Crystal record: Ca2MnB2O6 (P21/c)

The starting structure is that of Sr2CuB2O6 (P21/c), with Cu replaced by Mn, and Sr replaced by Ca.

Method
VASP relaxed the atoms and the lattice in PBE+U, with PBE PAW potentials (B, O, Ca_pv, Mn_pv), a 520 eV cutoff, Gaussian smearing of 0.05 eV, U = 3.9 eV on Mn d and 5×3×5 k-points along the computed cell's own vectors. r2SCAN was run once at that geometry, with no U, from the same starting spins. The spins are collinear and spin–orbit coupling is left out, so no moment has an orbital part. An atom's moment is the part within a sphere round it, so the atoms' moments needn't add up to the cell's. In a test, such moments on V to Ni lay typically 0.2 to 0.4 μB from measured ordered moments. In a test, a search of spin orders like the one below ended with antiparallel spins for three in four known antiferromagnets, and with parallel ones for seven in eight ferromagnets.

Computing times, on virtual CPUs of a shared server
Method | k-points | Work | Runs | Total CPU time
PBE+U (VASP) | 5×3×5 | 1 cell of 22 atoms, relaxed | 4 | 1.9 h
r2SCAN (VASP) | 5×3×5 | 1 cell of 22 atoms, fixed geometry | 1 | 58 min
A total includes any relaxation, mostly from another method's geometry, and further runs for band edges, spin states, other properties or references, whose cells and meshes can differ.

The atoms moved far, or the cell changed much in shape, as it relaxed. So its bonds may not be those of the starting structure. The PBE+U formation energy is against the pure elements, each relaxed by the same method but with no U on Mn. It includes the fitted corrections of Wang et al. (2021) that the Materials Project uses: −0.687 eV for each O and −1.668 eV for each Mn. In a test on known compounds, such values lay typically 0.05 eV per atom from measured enthalpies, and over 0.18 in one case of ten. It doesn't show whether the crystal is stable against other compounds.

Structure
The crystal is monoclinic (P21/c). Its 22-atom cell in POSCAR format:
Ca2MnB2O6
1.0
6.1678 0 -0.1915
0 8.4973 0
-3.1405 0 5.2148
B O Ca Mn
4 12 4 2
Direct
0.1451 0.2384 0.8425
0.8549 0.7616 0.1575
0.1451 0.2616 0.3425
0.8549 0.7384 0.6575
0.1126 0.7289 0.7326
0.8874 0.2289 0.7674
0.7213 0.5968 0.601
0.7213 0.9032 0.101
0.2787 0.0968 0.899
0.2787 0.4032 0.399
0.7338 0.6186 0.1319
0.2662 0.1186 0.3681
0.2662 0.3814 0.8681
0.7338 0.8814 0.6319
0.1126 0.7711 0.2326
0.8874 0.2711 0.2674
0.3565 0.5925 0.1655
0.6435 0.0925 0.3345
0.6435 0.4075 0.8345
0.3565 0.9075 0.6655
0 0.5 0.5
0 0 0

Spin moments in μB, in the same order of atoms:
PBE+U: 0.00 0.00 0.00 0.00 0.02 −0.02 0.02 −0.02 −0.02 0.02 0.02 −0.02 0.02 −0.02 −0.02 0.02 0.00 0.00 0.00 0.00 4.62 −4.62
r2SCAN: 0.00 0.00 0.00 0.00 0.03 −0.03 0.03 −0.03 −0.03 0.03 0.03 −0.03 0.03 −0.03 −0.03 0.03 0.00 0.00 0.00 0.00 4.54 −4.54

Results
Net spin moment of the 22-atom cell: PBE+U gives 0.00 μB, r2SCAN gives 0.00 μB
Formation energy: PBE+U gives −3.001 eV/atom
Volume: PBE+U gives 12.19 Å³ per atom

In PBE+U the state given has antiparallel spins that cancel, and a gap at the computed k-points. Its spins started with sizes of 5 μB on Mn. The crystal was first relaxed from a start with parallel spins, and one other pattern of signs was then tried at that geometry. That lay 5 meV per atom of Mn below the first state, so it was relaxed in its turn and is the one given. The first had parallel spins, with a net moment of 10.00 μB for this cell. So small a difference leaves the true order open. The relaxation kept the symmetry of the atoms and their starting spins. Any distortions of under 0.02 Å were then averaged out.